Crystal record: SnZrSiO6 (P2)

SnZrSiO6 was modelled from SnGeSiO6 (P2; itself made from SiO2 by substitution) by replacing Ge by Zr.

Method
PBE: plane-wave DFT (VASP), gave the structure
PBE0@PBE: hybrid DFT (GPAW), at the PBE geometry
SevenNet-l3i5: machine-learned potential, relaxed for itself

Computing times, on virtual CPUs of a shared server
Method | k-points | One run
PBE (VASP) | 6×4×6 | not given
PBE0@PBE (GPAW) | 3×3×3 | 2.9 min on 4 CPUs
SevenNet-l3i5 | n/a | under 1 s on 1 CPU
One run is the wall time to compute the 9-atom cell from scratch, at fixed geometry with those k-points, plus any analysis of its bands, orbitals and charges, which differs between methods.

A machine-learned potential finds that this structure, once disturbed, distorts and gains at least 20 meV per atom.

Structure
The crystal is monoclinic (P2). Its primitive cell in extended XYZ format, in Å:
9
Lattice="5.9989 0 -0.0873 0 6.3868 0 -3.0678 0 4.8967" pbc="T T T"
O 2.965 3.168 2.893
O -1.112 0.946 4
O 0.839 5.465 3.872
O -0.034 3.168 1.916
O 4.043 0.946 0.81
O 2.092 5.465 0.938
Si 2.999 0.02 -0.044
Zr 1.466 4.324 2.405
Sn -1.534 2.044 2.448

Zr has 4 O at 1.96 Å; Si has 4 O at 1.64 Å; Sn has 4 O at 1.95 Å.

Properties
Method | Band gap (eV) | Formation energy (eV/atom) | Volume per atom (Å³) | Harmonic-mean electron mass (m_e)
PBE | 3.47 | −2.434 | 20.66 | 1.062
PBE0@PBE | 5.99 | n/a | n/a | n/a
SevenNet-l3i5 | n/a | −2.385 | 20.89 | n/a

In PBE the gap is direct; the valence edge is mainly O p; the conduction edge is mainly Sn s, O p and O s.

Stability
At 0 K, SevenNet-l3i5 finds it unstable, with imaginary vibration at the zone centre (down to 75i cm⁻¹).